Relaxed structures: Sr2In2O5

A uniaxial stress strained Sr2In2O5 along [100]. Positive strain is tensile. The atoms and the rest of the lattice relaxed, so that the only stress is the imposed one.

Sr2In2O5 (Ima2), relaxed in SG4 (VASP):
{"group": "Ima2", "cell": {"a": 15.766, "b": 6.078, "c": 5.839}, "sites": [["In", "4a", 0, 0, 0.4925], ["In", "4b", 0.25, 0.5642, 0.0324], ["O", "4b", 0.25, 0.6162, 0.3913], ["O", "8c", 0.0173, 0.743, 0.2474], ["O", "8c", 0.1387, 0.0813, 0.4441], ["Sr", "8c", 0.107, 0.0256, 0.0068]]}

Sr2In2O5 (Ima2), relaxed in r2SCAN+D3(BJ)+SOC (our DFT code):
{"group": "Ima2", "cell": {"a": 15.803, "b": 6.05, "c": 5.815}, "sites": [["In", "4a", 0, 0, 0.5085], ["In", "4b", 0.25, 0.063, 0.467], ["O", "4b", 0.25, 0.1174, 0.1085], ["O", "8c", 0.0166, 0.244, 0.2544], ["O", "8c", 0.1385, 0.5789, 0.0521], ["Sr", "8c", 0.1071, 0.5247, 0.495]]}

Sr2In2O5 (Ima2), -1.6% uniaxial strain along [100], relaxed in r2SCAN (our DFT code):
{"group": "Ima2", "cell": {"a": 15.607, "b": 6.104, "c": 5.863}, "sites": [["In", "4a", 0, 0, 0.4923], ["In", "4b", 0.25, 0.5654, 0.0339], ["O", "4b", 0.25, 0.6196, 0.3893], ["O", "8c", 0.0172, 0.7434, 0.2462], ["O", "8c", 0.1388, 0.0813, 0.4456], ["Sr", "8c", 0.107, 0.0266, 0.007]]}

Sr2In2O5 (Ima2), -1.6% uniaxial strain along [100], relaxed in PBEsol (our DFT code):
{"group": "Ima2", "cell": {"a": 15.458, "b": 6.099, "c": 5.855}, "sites": [["In", "4a", 0, 0, 0.5063], ["In", "4b", 0.25, 0.0657, 0.4665], ["O", "4b", 0.25, 0.1182, 0.1102], ["O", "8c", 0.0187, 0.242, 0.2513], ["O", "8c", 0.1391, 0.5855, 0.06], ["Sr", "8c", 0.1072, 0.527, 0.4907]]}

Sr2In2O5 (Ima2), -1.6% uniaxial strain along [100], relaxed in SG4 (VASP):
{"group": "Ima2", "cell": {"a": 15.513, "b": 6.115, "c": 5.865}, "sites": [["In", "4a", 0, 0, 0.4933], ["In", "4b", 0.25, 0.5662, 0.0335], ["O", "4b", 0.25, 0.618, 0.3899], ["O", "8c", 0.0183, 0.7422, 0.2483], ["O", "8c", 0.1389, 0.0843, 0.4412], ["Sr", "8c", 0.107, 0.0271, 0.0086]]}

Sr2In2O5 (Ima2), -1.6% uniaxial strain along [100], relaxed in r2SCAN+D3(BJ)+SOC (our DFT code):
{"group": "Ima2", "cell": {"a": 15.55, "b": 6.087, "c": 5.841}, "sites": [["In", "4a", 0, 0, 0.4924], ["In", "4b", 0.25, 0.565, 0.034], ["O", "4b", 0.25, 0.6193, 0.3899], ["O", "8c", 0.0177, 0.7431, 0.2465], ["O", "8c", 0.1388, 0.0822, 0.4449], ["Sr", "8c", 0.1071, 0.0263, 0.007]]}

Sr2In2O5 (Ima2), -0.8% uniaxial strain along [100], relaxed in r2SCAN (our DFT code):
{"group": "Ima2", "cell": {"a": 15.734, "b": 6.085, "c": 5.85}, "sites": [["In", "4a", 0, 0, 0.5081], ["In", "4b", 0.25, 0.0644, 0.4666], ["O", "4b", 0.25, 0.1187, 0.11], ["O", "8c", 0.0167, 0.2438, 0.2542], ["O", "8c", 0.1386, 0.5797, 0.0529], ["Sr", "8c", 0.107, 0.5259, 0.494]]}

Sr2In2O5 (Ima2), -0.8% uniaxial strain along [100], relaxed in SG4 (VASP):
{"group": "Ima2", "cell": {"a": 15.64, "b": 6.096, "c": 5.852}, "sites": [["In", "4a", 0, 0, 0.5071], ["In", "4b", 0.25, 0.0652, 0.467], ["O", "4b", 0.25, 0.1171, 0.1094], ["O", "8c", 0.0178, 0.2426, 0.2521], ["O", "8c", 0.1388, 0.5828, 0.0573], ["Sr", "8c", 0.107, 0.5264, 0.4923]]}

Sr2In2O5 (Ima2), -0.8% uniaxial strain along [100], relaxed in r2SCAN+D3(BJ)+SOC (our DFT code):
{"group": "Ima2", "cell": {"a": 15.677, "b": 6.069, "c": 5.828}, "sites": [["In", "4a", 0, 0, 0.4919], ["In", "4b", 0.25, 0.564, 0.0335], ["O", "4b", 0.25, 0.6184, 0.3907], ["O", "8c", 0.0171, 0.7436, 0.2461], ["O", "8c", 0.1386, 0.0805, 0.4464], ["Sr", "8c", 0.107, 0.0255, 0.006]]}

Sr2In2O5 (Ima2), +0.8% uniaxial strain along [100], relaxed in r2SCAN (our DFT code):
{"group": "Ima2", "cell": {"a": 15.988, "b": 6.048, "c": 5.824}, "sites": [["In", "4a", 0, 0, 0.5089], ["In", "4b", 0.25, 0.0625, 0.4675], ["O", "4b", 0.25, 0.1167, 0.1085], ["O", "8c", 0.0157, 0.2446, 0.2552], ["O", "8c", 0.1384, 0.5764, 0.05], ["Sr", "8c", 0.107, 0.5244, 0.4959]]}

Sr2In2O5 (Ima2), +0.8% uniaxial strain along [100], relaxed in SG4 (VASP):
{"group": "Ima2", "cell": {"a": 15.892, "b": 6.06, "c": 5.826}, "sites": [["In", "4a", 0, 0, 0.5079], ["In", "4b", 0.25, 0.0632, 0.468], ["O", "4b", 0.25, 0.1152, 0.108], ["O", "8c", 0.0168, 0.2434, 0.253], ["O", "8c", 0.1385, 0.5797, 0.0544], ["Sr", "8c", 0.107, 0.5249, 0.4941]]}

Sr2In2O5 (Ima2), +0.8% uniaxial strain along [100], relaxed in r2SCAN+D3(BJ)+SOC (our DFT code):
{"group": "Ima2", "cell": {"a": 15.93, "b": 6.031, "c": 5.802}, "sites": [["In", "4a", 0, 0, 0.5089], ["In", "4b", 0.25, 0.0621, 0.4674], ["O", "4b", 0.25, 0.1164, 0.1077], ["O", "8c", 0.0161, 0.2443, 0.2549], ["O", "8c", 0.1384, 0.5772, 0.0505], ["Sr", "8c", 0.1071, 0.524, 0.4961]]}

Sr2In2O5 (Ima2), +1.6% uniaxial strain along [100], relaxed in r2SCAN (our DFT code):
{"group": "Ima2", "cell": {"a": 16.115, "b": 6.03, "c": 5.811}, "sites": [["In", "4a", 0, 0, 0.5093], ["In", "4b", 0.25, 0.0616, 0.4679], ["O", "4b", 0.25, 0.1157, 0.1077], ["O", "8c", 0.0152, 0.2449, 0.2557], ["O", "8c", 0.1383, 0.5747, 0.0485], ["Sr", "8c", 0.1071, 0.5236, 0.4969]]}

Sr2In2O5 (Ima2), +1.6% uniaxial strain along [100], relaxed in SG4 (VASP):
{"group": "Ima2", "cell": {"a": 16.018, "b": 6.041, "c": 5.814}, "sites": [["In", "4a", 0, 0, 0.5082], ["In", "4b", 0.25, 0.0623, 0.4685], ["O", "4b", 0.25, 0.1143, 0.1073], ["O", "8c", 0.0163, 0.2438, 0.2535], ["O", "8c", 0.1384, 0.5782, 0.053], ["Sr", "8c", 0.1071, 0.5241, 0.495]]}

Sr2In2O5 (Ima2), +1.6% uniaxial strain along [100], relaxed in r2SCAN+D3(BJ)+SOC (our DFT code):
{"group": "Ima2", "cell": {"a": 16.056, "b": 6.013, "c": 5.789}, "sites": [["In", "4a", 0, 0, 0.4907], ["In", "4b", 0.25, 0.5612, 0.0322], ["O", "4b", 0.25, 0.6153, 0.3931], ["O", "8c", 0.0156, 0.7447, 0.2446], ["O", "8c", 0.1383, 0.0755, 0.451], ["Sr", "8c", 0.1071, 0.0232, 0.0029]]}

Sr2In2O5 (Ima2), +1.6% uniaxial strain along [100], other dimensions held, relaxed in r2SCAN (our DFT code):
{"group": "Ima2", "cell": {"a": 16.115, "b": 6.067, "c": 5.837}, "sites": [["In", "4a", 0, 0, 0.5091], ["In", "4b", 0.25, 0.0628, 0.4679], ["O", "4b", 0.25, 0.1168, 0.1088], ["O", "8c", 0.0149, 0.245, 0.2558], ["O", "8c", 0.1385, 0.5747, 0.0484], ["Sr", "8c", 0.107, 0.5248, 0.4964]]}

Sr2In2O5 (Ima2), +1.6% uniaxial strain along [100], other dimensions held, relaxed in SG4 (VASP):
{"group": "Ima2", "cell": {"a": 16.018, "b": 6.078, "c": 5.839}, "sites": [["In", "4a", 0, 0, 0.5081], ["In", "4b", 0.25, 0.0636, 0.4685], ["O", "4b", 0.25, 0.1152, 0.1083], ["O", "8c", 0.016, 0.2439, 0.2536], ["O", "8c", 0.1386, 0.5781, 0.0529], ["Sr", "8c", 0.107, 0.5254, 0.4946]]}

Sr2In2O5 (Ima2), +1.6% uniaxial strain along [100], other dimensions held, relaxed in r2SCAN+D3(BJ)+SOC (our DFT code):
{"group": "Ima2", "cell": {"a": 16.056, "b": 6.05, "c": 5.815}, "sites": [["In", "4a", 0, 0, 0.5092], ["In", "4b", 0.25, 0.0624, 0.4678], ["O", "4b", 0.25, 0.1164, 0.108], ["O", "8c", 0.0153, 0.2448, 0.2555], ["O", "8c", 0.1384, 0.5755, 0.0489], ["Sr", "8c", 0.107, 0.5244, 0.4966]]}
